Relaxed structures: Rb2SiSb2

Biaxial strain was applied to Rb2SiSb2 in the (010) plane. Positive strain is tensile. Indices refer to the conventional cell of the ordered crystal (Ibam). The atoms and the rest of the lattice relaxed, so that the only stress is the imposed one.

Rb2SiSb2 (Ibam), relaxed in SOGGA (VASP):
{"group": "Ibam", "cell": {"a": 7.53, "b": 14.462, "c": 6.941}, "sites": [["Rb", "8j", 0.1683, 0.3624, 0.5], ["Sb", "8j", 0.1596, 0.1052, 0.5], ["Si", "4a", 0, 0, 0.25]]}

Rb2SiSb2 (Ibam), relaxed in r2SCAN+D3(BJ)-ATM (our DFT code):
{"group": "Ibam", "cell": {"a": 7.578, "b": 14.557, "c": 6.985}, "sites": [["Rb", "8j", 0.167, 0.3601, 0.5], ["Sb", "8j", 0.1627, 0.1024, 0.5], ["Si", "4a", 0, 0, 0.25]]}

Rb2SiSb2 (Ibam), -0.5% biaxial strain in the (010) plane, relaxed in HSE06 (our DFT code):
{"group": "Ibam", "cell": {"a": 7.635, "b": 14.706, "c": 6.998}, "sites": [["Rb", "8j", 0.1684, 0.3601, 0.5], ["Sb", "8j", 0.1604, 0.1009, 0.5], ["Si", "4a", 0, 0, 0.25]]}

Rb2SiSb2 (Ibam), -0.5% biaxial strain in the (010) plane, relaxed in PBEsol (our DFT code):
{"group": "Ibam", "cell": {"a": 7.509, "b": 14.524, "c": 6.929}, "sites": [["Rb", "8j", 0.1678, 0.3613, 0.5], ["Sb", "8j", 0.1611, 0.1044, 0.5], ["Si", "4a", 0, 0, 0.25]]}

Rb2SiSb2 (Ibam), -0.5% biaxial strain in the (010) plane, relaxed in r2SCAN (our DFT code):
{"group": "Ibam", "cell": {"a": 7.617, "b": 14.716, "c": 6.993}, "sites": [["Rb", "8j", 0.1687, 0.36, 0.5], ["Sb", "8j", 0.1619, 0.1015, 0.5], ["Si", "4a", 0, 0, 0.25]]}

Rb2SiSb2 (Ibam), -0.5% biaxial strain in the (010) plane, relaxed in SOGGA (VASP):
{"group": "Ibam", "cell": {"a": 7.493, "b": 14.49, "c": 6.907}, "sites": [["Rb", "8j", 0.1681, 0.3622, 0.5], ["Sb", "8j", 0.1606, 0.1052, 0.5], ["Si", "4a", 0, 0, 0.25]]}

Rb2SiSb2 (Ibam), -0.5% biaxial strain in the (010) plane, relaxed in r2SCAN+D3(BJ)-ATM (our DFT code):
{"group": "Ibam", "cell": {"a": 7.54, "b": 14.584, "c": 6.951}, "sites": [["Rb", "8j", 0.167, 0.3598, 0.5], ["Sb", "8j", 0.1636, 0.1025, 0.5], ["Si", "4a", 0, 0, 0.25]]}

Rb2SiSb2 (Ibam), +0.5% biaxial strain in the (010) plane, relaxed in HSE06 (our DFT code):
{"group": "Ibam", "cell": {"a": 7.712, "b": 14.651, "c": 7.068}, "sites": [["Rb", "8j", 0.169, 0.3604, 0.5], ["Sb", "8j", 0.1588, 0.1007, 0.5], ["Si", "4a", 0, 0, 0.25]]}

Rb2SiSb2 (Ibam), +0.5% biaxial strain in the (010) plane, relaxed in PBEsol (our DFT code):
{"group": "Ibam", "cell": {"a": 7.584, "b": 14.469, "c": 6.999}, "sites": [["Rb", "8j", 0.1684, 0.3617, 0.5], ["Sb", "8j", 0.1595, 0.1041, 0.5], ["Si", "4a", 0, 0, 0.25]]}

Rb2SiSb2 (Ibam), +0.5% biaxial strain in the (010) plane, relaxed in r2SCAN (our DFT code):
{"group": "Ibam", "cell": {"a": 7.694, "b": 14.663, "c": 7.064}, "sites": [["Rb", "8j", 0.1692, 0.3604, 0.5], ["Sb", "8j", 0.1602, 0.1014, 0.5], ["Si", "4a", 0, 0, 0.25]]}

Rb2SiSb2 (Ibam), +0.5% biaxial strain in the (010) plane, relaxed in SOGGA (VASP):
{"group": "Ibam", "cell": {"a": 7.568, "b": 14.437, "c": 6.976}, "sites": [["Rb", "8j", 0.1687, 0.3625, 0.5], ["Sb", "8j", 0.1589, 0.105, 0.5], ["Si", "4a", 0, 0, 0.25]]}

Rb2SiSb2 (Ibam), +0.5% biaxial strain in the (010) plane, relaxed in r2SCAN+D3(BJ)-ATM (our DFT code):
{"group": "Ibam", "cell": {"a": 7.616, "b": 14.532, "c": 7.02}, "sites": [["Rb", "8j", 0.1671, 0.3603, 0.5], ["Sb", "8j", 0.1618, 0.1024, 0.5], ["Si", "4a", 0, 0, 0.25]]}

Rb2SiSb2 (Ibam), +1% biaxial strain in the (010) plane, relaxed in HSE06 (our DFT code):
{"group": "Ibam", "cell": {"a": 7.75, "b": 14.625, "c": 7.103}, "sites": [["Rb", "8j", 0.1693, 0.3606, 0.5], ["Sb", "8j", 0.158, 0.1007, 0.5], ["Si", "4a", 0, 0, 0.25]]}

Rb2SiSb2 (Ibam), +1% biaxial strain in the (010) plane, relaxed in PBEsol (our DFT code):
{"group": "Ibam", "cell": {"a": 7.622, "b": 14.444, "c": 7.033}, "sites": [["Rb", "8j", 0.1687, 0.3618, 0.5], ["Sb", "8j", 0.1588, 0.104, 0.5], ["Si", "4a", 0, 0, 0.25]]}

Rb2SiSb2 (Ibam), +1% biaxial strain in the (010) plane, relaxed in r2SCAN (our DFT code):
{"group": "Ibam", "cell": {"a": 7.732, "b": 14.639, "c": 7.099}, "sites": [["Rb", "8j", 0.1695, 0.3606, 0.5], ["Sb", "8j", 0.1593, 0.1013, 0.5], ["Si", "4a", 0, 0, 0.25]]}

Rb2SiSb2 (Ibam), +1% biaxial strain in the (010) plane, relaxed in SOGGA (VASP):
{"group": "Ibam", "cell": {"a": 7.606, "b": 14.412, "c": 7.011}, "sites": [["Rb", "8j", 0.1691, 0.3626, 0.5], ["Sb", "8j", 0.1581, 0.1049, 0.5], ["Si", "4a", 0, 0, 0.25]]}

Rb2SiSb2 (Ibam), +1% biaxial strain in the (010) plane, relaxed in r2SCAN+D3(BJ)-ATM (our DFT code):
{"group": "Ibam", "cell": {"a": 7.654, "b": 14.508, "c": 7.055}, "sites": [["Rb", "8j", 0.1673, 0.3605, 0.5], ["Sb", "8j", 0.161, 0.1023, 0.5], ["Si", "4a", 0, 0, 0.25]]}

Rb2SiSb2 (Ibam), +1% biaxial strain in the (010) plane, other dimensions held, relaxed in HSE06 (our DFT code):
{"group": "Ibam", "cell": {"a": 7.75, "b": 14.678, "c": 7.103}, "sites": [["Rb", "8j", 0.1697, 0.3605, 0.5], ["Sb", "8j", 0.158, 0.1004, 0.5], ["Si", "4a", 0, 0, 0.25]]}

Rb2SiSb2 (Ibam), +1% biaxial strain in the (010) plane, other dimensions held, relaxed in PBEsol (our DFT code):
{"group": "Ibam", "cell": {"a": 7.622, "b": 14.496, "c": 7.033}, "sites": [["Rb", "8j", 0.169, 0.3617, 0.5], ["Sb", "8j", 0.1587, 0.1038, 0.5], ["Si", "4a", 0, 0, 0.25]]}

Rb2SiSb2 (Ibam), +1% biaxial strain in the (010) plane, other dimensions held, relaxed in r2SCAN (our DFT code):
{"group": "Ibam", "cell": {"a": 7.732, "b": 14.689, "c": 7.099}, "sites": [["Rb", "8j", 0.1699, 0.3605, 0.5], ["Sb", "8j", 0.1593, 0.1011, 0.5], ["Si", "4a", 0, 0, 0.25]]}

Rb2SiSb2 (Ibam), +1% biaxial strain in the (010) plane, other dimensions held, relaxed in SOGGA (VASP):
{"group": "Ibam", "cell": {"a": 7.606, "b": 14.462, "c": 7.011}, "sites": [["Rb", "8j", 0.1695, 0.3625, 0.5], ["Sb", "8j", 0.1581, 0.1046, 0.5], ["Si", "4a", 0, 0, 0.25]]}

Rb2SiSb2 (Ibam), +1% biaxial strain in the (010) plane, other dimensions held, relaxed in r2SCAN+D3(BJ)-ATM (our DFT code):
{"group": "Ibam", "cell": {"a": 7.654, "b": 14.557, "c": 7.055}, "sites": [["Rb", "8j", 0.1677, 0.3604, 0.5], ["Sb", "8j", 0.161, 0.102, 0.5], ["Si", "4a", 0, 0, 0.25]]}
